Crystal record: NiSn2 (Pnnm)

This crystal was modelled from AuSn2 (Pnnm) by replacing Au by Ni.

How was it computed?
We optimised the atoms and lattice with plane-wave r2SCAN, keeping the symmetry. For comparison we relaxed it with the hybrid HSE06, PBEsol and the hybrid HISS+SOC.

Computing times, on virtual CPUs of a shared AMD EPYC server
Method | k-points | One run
r2SCAN | 6×5×9 | 50 s on 1 CPU
PBEsol | 6×5×9 | 40 s on 1 CPU
r2SCAN (second run) | 6×5×9 | 26 s on 1 CPU
HSE06 | 5×4×7 | 64 s on 2 CPUs
HISS+SOC | 5×4×7 | 2.1 min on 8 CPUs
One run is the wall time to compute the 6-atom cell from scratch, at fixed geometry with those k-points, plus any analysis of its bands, orbitals and charges, which differs between methods.

A machine-learned potential finds that this structure, once disturbed, distorts and gains at least 9 meV per atom. The properties listed below are for a state with no moment on Ni. HSE06 tends to make a metal's bands too wide and its moments too large, so a GGA is often nearer to measurement. HISS+SOC tends to make a metal's bands too wide and its moments too large, so a GGA is often nearer to measurement. HISS is a doubly range-separated hybrid on PBE, with exact exchange only at middle range. The density of states is a broadened average over interpolated bands, and can be 20% or more from the value at the Fermi level itself.

Where are the atoms?
The crystal is orthorhombic (Pnnm). Its primitive cell in POSCAR format:
NiSn2
1.0
0 -5.7256 0
0 0 6.3203
-3.4677 0 0
Sn Ni
4 2
Direct
0.2207 0.3489 0
0.7793 0.6511 0
0.7207 0.1511 0.5
0.2793 0.8489 0.5
0 0 0
0.5 0.5 0.5

What does the calculation predict?
Property | r2SCAN | HSE06 | PBEsol | HISS+SOC
Formation energy (eV/atom) | −0.070 | −0.149 | −0.191 | n/a
Volume per atom (Å³) | 20.91 | 20.41 | 20.47 | 20.07
Bulk modulus (GPa) | n/a | n/a | 77 | n/a
Density of states at E_F (states/eV per atom) | 0.40 | 0.32 | 0.43 | 0.30
Highest phonon at Γ (cm⁻¹) | 237 | 239 | 245 | n/a

It has no band gap in r2SCAN, and the states at the Fermi level are mainly Sn p and Ni d. It has none in HSE06 or HISS+SOC either. The machine-learned potential MACE-MPA-0 has no result, as it relaxes the crystal to another structure.

What is known of its stability?
At 0 K, r2SCAN finds no imaginary vibration at the zone centre.